Relaxed structures from a DFT study of interstitial As in CdS (F-43m)

They can include metastable forms and reference structures, such as a clean host or a free molecule. Learned potentials proposed many of the starting structures, and made any amorphous part.

A periodic cell (AsCd27S27, charge +2, atomic moments summing to 0.6 μB), relaxed in r2SCAN:
55
Lattice="-8.8163 0 8.8163 0 8.8163 8.8163 -8.8163 8.8163 0" pbc="T T T"
Cd -8.809 5.883 3.004
Cd -5.861 8.825 2.997
S -10.32 10.423 4.191
S -4.218 4.296 4.342
S -7.338 7.341 4.469
As -3.579 2.19 4.889
Cd -5.879 5.878 5.935
Cd -8.846 8.866 5.86
S -7.326 4.37 7.325
S -4.36 7.348 7.286
S -10.336 7.415 7.292
S -7.363 10.34 7.267
Cd -11.827 11.674 7.499
S -10.133 13.359 7.534
S -13.544 10.015 7.861
Cd -8.77 5.977 8.671
Cd -5.911 8.818 8.68
Cd -8.777 0.046 8.78
Cd -14.653 5.902 8.779
Cd -2.926 6.044 8.884
Cd -8.65 11.768 8.904
Cd -11.731 8.601 9.039
Cd -6.116 3.015 9.061
S -10.245 4.461 10.103
S -4.423 10.281 10.144
S -7.334 7.379 10.22
S -10.277 10.311 10.245
S -13.199 13.257 10.248
S -7.29 13.302 10.33
S -10.182 16.188 10.306
S -13.261 7.215 10.445
S -16.262 10.239 10.444
Cd -3.011 8.744 11.545
Cd -8.761 3.191 11.644
Cd -5.917 11.696 11.618
Cd -11.542 5.889 11.694
Cd -5.846 5.97 11.709
Cd -8.767 8.865 11.718
Cd -11.75 11.787 11.735
S -10.233 7.394 13.204
S -13.198 10.314 13.203
S -7.307 10.31 13.218
S -10.29 13.22 13.222
S -16.105 13.295 13.191
S -13.189 16.217 13.203
Cd -8.767 5.937 14.625
Cd -11.732 8.868 14.649
Cd -14.663 11.798 14.64
Cd -5.9 8.804 14.676
Cd -8.829 11.759 14.663
Cd -11.766 14.703 14.653
S -10.253 10.275 16.136
S -13.221 13.247 16.123
S -16.151 16.156 16.168
Cd -11.747 11.765 17.53

A periodic cell (AsCd27S27, atomic moments summing to 0.6 μB), relaxed in r2SCAN:
55
Lattice="-8.8163 0 8.8163 0 8.8163 8.8163 -8.8163 8.8163 0" pbc="T T T"
As -8.109 9.821 1.893
Cd -3.028 5.889 2.923
Cd -5.765 8.736 3.093
Cd -0.36 2.976 3.214
S -4.512 4.432 4.401
S -7.436 7.359 4.44
S -10.556 10.205 4.603
Cd -0.08 5.832 5.81
Cd -3.091 3.015 5.932
Cd -5.96 5.92 5.866
Cd -8.92 8.809 5.926
Cd -2.935 8.785 5.918
Cd -5.947 11.732 5.885
S -7.44 4.433 7.296
S -4.482 7.366 7.332
S -13.293 10.201 7.268
S -10.352 13.241 7.336
S -10.36 7.291 7.388
S -7.43 10.276 7.367
Cd -5.655 3.187 8.496
Cd -2.9 6.02 8.771
Cd -11.831 8.815 8.809
Cd -5.95 8.818 8.825
Cd -2.982 11.719 8.827
Cd -8.903 11.766 8.812
Cd -5.934 14.648 8.796
Cd -8.88 5.852 8.858
S -13.114 13.381 10.226
S -10.378 4.396 10.316
S -13.305 7.321 10.262
S -7.406 7.323 10.294
S -10.377 10.284 10.273
S -4.475 10.274 10.294
S -7.432 13.236 10.278
S -10.312 16.235 10.26
S -15.103 11.054 10.694
Cd -5.963 5.773 11.7
Cd -8.9 8.815 11.718
Cd -11.853 11.779 11.734
Cd -5.95 11.773 11.724
Cd -8.896 14.748 11.724
Cd -3.026 8.785 11.753
S -10.349 7.329 13.202
S -7.414 10.273 13.178
S -16.247 13.165 13.228
S -10.345 13.248 13.189
S -13.289 16.059 13.165
S -13.173 10.289 13.341
Cd -5.911 8.778 14.549
Cd -8.876 11.776 14.61
Cd -11.819 14.676 14.698
S -16.136 16.051 16.014
S -10.309 10.315 16.122
S -13.264 13.176 16.172
Cd -8.8 8.705 17.332
